Relaxed structures: Nb2W2S7Se

A uniaxial stress strained Nb2W2S7Se along [1-100]. Positive strain is tensile. The atoms and the rest of the lattice relaxed, so that the only stress is the imposed one.

Nb2W2S7Se (P3m1), -3% uniaxial strain along [1-100], relaxed in PBE+D3(BJ) (GPAW):
{"group": "Cm", "cell": {"a": 5.436, "b": 3.267, "c": 24.262, "beta": 90.01}, "sites": [["Nb", "2a", 0.1646, 0.5, 0.6196], ["Nb", "2a", 0.3338, 0, 0.8782], ["S", "2a", 0.1708, 0.5, 0.8124], ["S", "2a", 0.1709, 0.5, 0.9441], ["S", "2a", 0.1714, 0.5, 0.3094], ["S", "2a", 0.1715, 0.5, 0.4377], ["S", "2a", 0.3281, 0, 0.5546], ["S", "2a", 0.3299, 0, 0.0616], ["S", "2a", 0.3299, 0, 0.1899], ["Se", "2a", 0.3277, 0, 0.6931], ["W", "2a", 0.1659, 0.5, 0.1258], ["W", "2a", 0.3355, 0, 0.3735]]}

Nb2W2S7Se (P3m1), -1.5% uniaxial strain along [1-100], relaxed in PBE+D3(BJ) (GPAW):
{"group": "Cm", "cell": {"a": 5.52, "b": 3.25, "c": 24.23, "beta": 90.0}, "sites": [["Nb", "2a", 0.1652, 0.5, 0.3803], ["Nb", "2a", 0.3339, 0, 0.1218], ["S", "2a", 0.1688, 0.5, 0.5624], ["S", "2a", 0.1689, 0.5, 0.6905], ["S", "2a", 0.169, 0.5, 0.1875], ["S", "2a", 0.169, 0.5, 0.0561], ["S", "2a", 0.3304, 0, 0.4452], ["S", "2a", 0.3319, 0, 0.8102], ["S", "2a", 0.3319, 0, 0.9382], ["Se", "2a", 0.3302, 0, 0.307], ["W", "2a", 0.1665, 0.5, 0.8742], ["W", "2a", 0.3343, 0, 0.6264]]}

Nb2W2S7Se (P3m1), +1.5% uniaxial strain along [1-100], relaxed in PBE+D3(BJ) (GPAW):
{"group": "Cm", "cell": {"a": 5.688, "b": 3.222, "c": 24.164, "beta": 90.02}, "sites": [["Nb", "2a", 0.1662, 0.5, 0.8781], ["Nb", "2a", 0.3336, 0, 0.6198], ["S", "2a", 0.1651, 0.5, 0.062], ["S", "2a", 0.1652, 0.5, 0.1894], ["S", "2a", 0.1654, 0.5, 0.5553], ["S", "2a", 0.3345, 0, 0.8128], ["S", "2a", 0.3346, 0, 0.9436], ["S", "2a", 0.3349, 0, 0.3098], ["S", "2a", 0.335, 0, 0.4372], ["Se", "2a", 0.1655, 0.5, 0.6928], ["W", "2a", 0.1672, 0.5, 0.3735], ["W", "2a", 0.3329, 0, 0.1258]]}

Nb2W2S7Se (P3m1), +3% uniaxial strain along [1-100], relaxed in PBE+D3(BJ) (GPAW):
{"group": "Cm", "cell": {"a": 5.772, "b": 3.211, "c": 24.13, "beta": 90.03}, "sites": [["Nb", "2a", 0.1663, 0.5, 0.8781], ["Nb", "2a", 0.3336, 0, 0.6198], ["S", "2a", 0.1625, 0.5, 0.0622], ["S", "2a", 0.1627, 0.5, 0.1893], ["S", "2a", 0.1639, 0.5, 0.5555], ["S", "2a", 0.3361, 0, 0.8129], ["S", "2a", 0.3362, 0, 0.9434], ["S", "2a", 0.3372, 0, 0.3099], ["S", "2a", 0.3374, 0, 0.437], ["Se", "2a", 0.1642, 0.5, 0.6926], ["W", "2a", 0.1687, 0.5, 0.3734], ["W", "2a", 0.3312, 0, 0.1258]]}

Nb2W2S7Se (P3m1), +3% uniaxial strain along [1-100], other dimensions held, relaxed in PBE+D3(BJ) (GPAW):
{"group": "Cm", "cell": {"a": 5.772, "b": 3.235, "c": 24.185, "beta": 90.0}, "sites": [["Nb", "2a", 0.1664, 0.5, 0.8781], ["Nb", "2a", 0.3337, 0, 0.6198], ["S", "2a", 0.1635, 0.5, 0.189], ["S", "2a", 0.1635, 0.5, 0.0625], ["S", "2a", 0.1647, 0.5, 0.5558], ["S", "2a", 0.3356, 0, 0.9431], ["S", "2a", 0.3357, 0, 0.8132], ["S", "2a", 0.3362, 0, 0.4368], ["S", "2a", 0.3363, 0, 0.3102], ["Se", "2a", 0.1647, 0.5, 0.6923], ["W", "2a", 0.1681, 0.5, 0.3735], ["W", "2a", 0.3317, 0, 0.1258]]}
